Relaxed structures: GaAlP2

In GaAlP2, one P atom in 18 (next to 3 Al and 1 Ga) was replaced by C, O or Si. All runs used one cell of 36 atoms, in which the atoms and the lattice relaxed.

C substituting for P (next to 3 Al and 1 Ga) in GaAlP2 (P3m1), 1 in 18, relaxed in PBEsol (VASP):
{"group": "R3m", "cell": {"a": 11.428, "c": 18.805}, "sites": [["Al", "9b", 0.1906, 0.0953, 0.6732], ["Al", "9b", 0.2216, 0.4431, 0.0006], ["Al", "9b", 0.222, 0.111, 0.9993], ["C", "3a", 0, 0, 0.7072], ["Ga", "3a", 0, 0, 0.1672], ["Ga", "3a", 0, 0, 0.4989], ["Ga", "3a", 0, 0, 0.814], ["Ga", "18c", 0.0001, 0.3317, 0.4998], ["P", "3a", 0, 0, 0.0427], ["P", "3a", 0, 0, 0.3746], ["P", "9b", 0.216, 0.108, 0.8726], ["P", "9b", 0.2196, 0.1098, 0.5453], ["P", "9b", 0.2217, 0.4435, 0.8752], ["P", "18c", 0.0056, 0.3374, 0.3746]]}

O substituting for P (next to 3 Al and 1 Ga) in GaAlP2 (P3m1), 1 in 18, spin-polarized, relaxed in PBEsol (VASP):
{"group": "R3m", "cell": {"a": 11.402, "c": 19.034}, "sites": [["Al", "9b", 0.1913, 0.0957, 0.6668], ["Al", "9b", 0.2212, 0.4424, 0.0006], ["Al", "9b", 0.2219, 0.4439, 0.6689], ["Ga", "3a", 0, 0, 0.1686], ["Ga", "3a", 0, 0, 0.4962], ["Ga", "3a", 0, 0, 0.8386], ["Ga", "18c", 0.0002, 0.3334, 0.4999], ["O", "3a", 0, 0, 0.679], ["P", "3a", 0, 0, 0.0447], ["P", "3a", 0, 0, 0.3736], ["P", "9b", 0.22, 0.11, 0.5422], ["P", "9b", 0.2216, 0.4431, 0.5437], ["P", "9b", 0.2217, 0.4433, 0.8764], ["P", "18c", 0.0097, 0.3409, 0.3757]]}

Si substituting for P (next to 3 Al and 1 Ga) in GaAlP2 (P3m1), 1 in 18, spin-polarized, relaxed in PBEsol (VASP):
{"group": "R3m", "cell": {"a": 11.562, "c": 19.051}, "sites": [["Al", "9b", 0.2208, 0.4416, 0.332], ["Al", "9b", 0.2217, 0.4434, 0.6676], ["Al", "9b", 0.222, 0.111, 0.3334], ["Ga", "3a", 0, 0, 0.1662], ["Ga", "3a", 0, 0, 0.5002], ["Ga", "3a", 0, 0, 0.833], ["Ga", "18c", 0.0013, 0.3341, 0.4994], ["P", "3a", 0, 0, 0.0419], ["P", "3a", 0, 0, 0.3756], ["P", "9b", 0.2214, 0.4429, 0.2073], ["P", "9b", 0.2221, 0.4442, 0.543], ["P", "9b", 0.2221, 0.4443, 0.8749], ["P", "18c", 0.001, 0.3339, 0.0421], ["Si", "3a", 0, 0, 0.7092]]}
